Crystal record: Ba2AlGeP (P21/m)

Ba2AlGeP was built from Ca2AlGeP (P21/m) by replacing Ca by Ba.

How was it computed?
The geometry is from r2SCAN (our DFT code, 500 eV cutoff) under symmetry constraints. Single-point runs followed with the hybrid HSE06 (our DFT code). Values from PBEsol (our DFT code) and the machine-learned potential PET-OMAD-S follow a separate relaxation.

Computing times, on virtual CPUs of a shared AMD EPYC server
Method | k-points | One run
r2SCAN (our DFT code) | 5×7×4 | 90 s on 1 CPU
PBEsol (our DFT code) | 5×7×4 | 57 s on 1 CPU
LAK (VASP) | 5×7×4 | not given
HLE17 (VASP) | 5×7×4 | not given
HSE06 (our DFT code) | 5×7×4 | 86 s on 6 CPUs
PET-OMAD-S | n/a | under 1 s on 1 CPU
One run is the wall time to compute the 10-atom cell from scratch, at fixed geometry with those k-points, plus any analysis of its bands, orbitals and charges, which differs between methods.

The formation energy's elemental references include orthorhombic P.

Where are the atoms?
The crystal is monoclinic (P21/m). Its primitive cell in POSCAR format:
Ba2AlGeP
1.0
7.1842 0 -0.0211
0 4.5847 0
-0.7782 0 9.3057
Al P Ba Ge
2 2 4 2
Direct
0.5252 0.75 0.6338
0.4748 0.25 0.3662
0.7433 0.75 0.8506
0.2567 0.25 0.1494
0.1455 0.75 0.363
0.8545 0.25 0.637
0.2576 0.75 0.9135
0.7424 0.25 0.0865
0.6693 0.75 0.3858
0.3307 0.25 0.6142

What does the calculation predict?
Band gap (eV): r2SCAN gives 0.04, HSE06 gives 0.18, PBEsol gives 0.00
Formation energy (eV/atom): r2SCAN gives −0.869, PBEsol gives −0.749, PET-OMAD-S gives −0.720
Volume per atom (Å³): r2SCAN gives 30.64, PBEsol gives 29.42, PET-OMAD-S gives 29.58
Bulk modulus (GPa): PBEsol gives 36, PET-OMAD-S gives 34
Shear modulus (GPa): PBEsol gives 17, PET-OMAD-S gives 17
Debye temperature from elasticity (K): PBEsol gives 206, PET-OMAD-S gives 208

What is known of its stability?
At 0 K, r2SCAN finds no imaginary vibration at the zone centre, though PBEsol finds a vibration that is very soft or unstable.